Crystal record: MgCa4O5 (I4/m)

MgCa4O5 was derived from MgCd4O5 (I4/m) by replacing Cd by Ca.

Method
The geometry is from r2SCAN (our DFT code, 500 eV cutoff) under symmetry constraints. Values from the hybrid HSE06 (our DFT code), PBEsol (our DFT code) and the machine-learned potential SevenNet-l3i5 follow a separate relaxation.

Computing times, on virtual CPUs of a shared Intel Xeon server
Method | k-points | One run
r2SCAN (our DFT code) | 8×8×8 | 2.6 min on 1 CPU
PBEsol (our DFT code) | 8×8×8 | 2.1 min on 1 CPU
r2SCAN (our DFT code, second run) | 8×8×8 | 98 s on 1 CPU
HSE06 (our DFT code) | 8×8×8 | 98 s on 8 CPUs
HSE06 (VASP) | 5×5×5 | not given
SevenNet-l3i5 | n/a | 1.6 s on 1 CPU
One run is the wall time to compute the 10-atom cell from scratch, at fixed geometry with those k-points, plus any analysis of its bands, orbitals and charges, which differs between methods.

Structure
The crystal is tetragonal (I4/m). Its primitive cell in POSCAR format:
MgCa4O5
1.0
-2.3615 3.7015 -3.7015
-2.3615 -3.7015 3.7015
2.3615 3.7015 3.7015
O Mg Ca
5 1 4
Direct
0.5 0.5 0
0.0926 0.7151 0.8077
0.9074 0.2849 0.1923
0.2849 0.0926 0.3775
0.7151 0.9074 0.6225
0 0 0
0.2032 0.3998 0.603
0.7968 0.6002 0.397
0.6002 0.2032 0.8034
0.3998 0.7968 0.1966

Ca has 6 O at 2.32 to 2.47 Å; Mg has 6 O at 2.22 to 2.36 Å.

Stability
At 0 K, r2SCAN finds it unstable, with imaginary vibration at the zone centre (down to 96i cm⁻¹).

Properties
Property | r2SCAN | HSE06 | PBEsol | SevenNet-l3i5
Band gap (eV) | 4.57 | 5.69 | 3.91 | n/a
Formation energy (eV/atom) | −3.103 | −2.893 | −2.933 | −2.848
Volume per atom (Å³) | 12.94 | 12.95 | 12.77 | 13.32
Bulk modulus (GPa) | n/a | n/a | 120 | 106
Harmonic-mean hole mass (m_e) | 0.90 | 0.87 | 0.84 | n/a
Shear modulus (GPa) | n/a | n/a | 83 | 71

In r2SCAN the gap is indirect; the valence edge is mainly O p; the conduction edge is mainly Ca d.